Tetragonal Ba2PdAg3Ga4 from first principles

This crystal was modelled from Ba2PdAu3Ga4 (P-4m2) by replacing Au by Ag.

r2SCAN: meta-GGA DFT (our DFT code), gave the structure
HSE12s: hybrid DFT (our DFT code), relaxed for itself
PBEsol: plane-wave DFT (our DFT code), relaxed for itself

Computing times, on virtual CPUs of a shared AMD EPYC server
Method | k-points | One run
r2SCAN (our DFT code) | 7×7×3 | 97 s on 1 CPU
PBEsol (our DFT code) | 7×7×3 | 48 s on 1 CPU
MS1 (VASP) | 7×7×3 | not given
r2SCAN+SOC (our DFT code) | 7×7×3 | 1.9 min on 2 CPUs
HSE12s (our DFT code) | 7×7×3 | 77 s on 8 CPUs
One run is the wall time to compute the 10-atom cell from scratch, at fixed geometry with those k-points, plus any analysis of its bands, orbitals and charges, which differs between methods.

r2SCAN: This metal's shear constants change too much with the k-mesh or smearing to give. HSE12s tends to make a metal's bands too wide and its moments too large, so a GGA is often nearer to measurement. HSE12s is a refit of the screened hybrid HSE06, with more exact exchange of half the range. The density of states is a broadened average over interpolated bands, and can be 20% or more from the value at the Fermi level itself.

Property | Method and value
Formation energy (eV/atom) | r2SCAN gives −0.395, PBEsol gives −0.392
Volume per atom (Å³) | r2SCAN gives 22.98, HSE12s gives 23.55, PBEsol gives 22.09
Bulk modulus (GPa) | r2SCAN gives 55, PBEsol gives 62
Density of states at E_F (states/eV per atom) | r2SCAN gives 0.53, HSE12s gives 0.50, PBEsol gives 0.57

It has no band gap in r2SCAN. It has none in HSE12s either.

At 0 K, PBEsol finds no imaginary vibration at the zone centre, though the machine-learned potential PET-OMat-S finds a vibration that is very soft or unstable.

The crystal is tetragonal (P-4m2). Its primitive cell in JSON:
{"lattice_angstrom": [[4.597, 0.0, 0.0], [0.0, 4.597, 0.0], [0.0, 0.0, 10.8721]], "species": ["Ga", "Ga", "Ga", "Ga", "Pd", "Ba", "Ba", "Ag", "Ag", "Ag"], "fractional": [[0.5, 0.5, 0.5], [0.0, 0.0, 0.5], [0.0, 0.5, 0.8902], [0.5, 0.0, 0.1098], [0.0, 0.0, 0.0], [0.0, 0.5, 0.2476], [0.5, 0.0, 0.7524], [0.5, 0.5, 0.0], [0.0, 0.5, 0.6313], [0.5, 0.0, 0.3687]]}